Computed properties of ZrTiV2N4 (R3m)

The starting structure is that of TiN (Fm-3m), with 1/2 of the Ti replaced by V and 1/4 of the Ti replaced by Zr in one ordered arrangement.

The geometry is from r2SCAN (our DFT code, 500 eV cutoff) under symmetry constraints. Values from the machine-learned potential PET-MAD-S 1.6, the hybrid HSE06 (our DFT code) and the hybrid HSEsol (our DFT code) follow a separate relaxation.

Computing times, on virtual CPUs of a shared AMD EPYC server
Method | k-points | One run
r2SCAN (our DFT code) | 12×12×12 | 3.5 min on 2 CPUs
r2SCAN (VASP) | 12×12×12 | not given
MVS (VASP) | 12×12×12 | not given
r2SCAN (our DFT code, second run) | 12×12×12 | 1.7 min on 2 CPUs
HSE06 (our DFT code) | 11×11×11 | 2 min on 16 CPUs
HSEsol (our DFT code) | 11×11×11 | 96 s on 16 CPUs
PET-MAD-S 1.6 | n/a | under 1 s on 1 CPU
One run is the wall time to compute the 16-atom cell from scratch, at fixed geometry with those k-points, plus any analysis of its bands, orbitals and charges, which differs between methods.

HSE06 tends to make a metal's bands too wide and its moments too large, so a GGA is often nearer to measurement. HSEsol tends to make a metal's bands too wide and its moments too large, so a GGA is often nearer to measurement. HSEsol is HSE06's screened hybrid on PBEsol in place of PBE. The density of states is a broadened average over interpolated bands, and can be 20% or more from the value at the Fermi level itself. The k-mesh alone can make changes of about 3% in the density of states, so its trend here is hardly resolved.

The crystal is trigonal (R3m). Its primitive cell in fractional coordinates:
a, b, c = 3.022, 3.022, 19.636 Å; α, β, γ = 94.41°, 94.41°, 60°
N 0.6853 0.6853 0.056
N 0.0595 0.0595 0.1784
N 0.4408 0.4408 0.3224
N 0.8129 0.8129 0.4387
N 0.1851 0.1851 0.5554
N 0.5657 0.5657 0.6971
N 0.9386 0.9386 0.8158
N 0.3123 0.3123 0.9369
Ti 0.372 0.372 0.116
Ti 0.6252 0.6252 0.8756
V 0.9992 0.9992 0.9977
V 0.1263 0.1263 0.3788
V 0.4994 0.4994 0.4981
V 0.2519 0.2519 0.7557
Zr 0.7504 0.7504 0.2511
Zr 0.8754 0.8754 0.6262

At 0 K, PET-MAD-S 1.6 finds it unstable, with imaginary vibration in a supercell of 64 atoms (down to 243i cm⁻¹).

Property | Method and value
Formation energy (eV/atom) | r2SCAN gives −1.489, PET-MAD-S 1.6 gives −1.547, HSE06 gives −1.370
Bulk modulus (GPa) | PET-MAD-S 1.6 gives 259
Density of states within 0.4 eV of E_F (states/eV per atom) | r2SCAN gives 0.60, HSE06 gives 0.40, HSEsol gives 0.39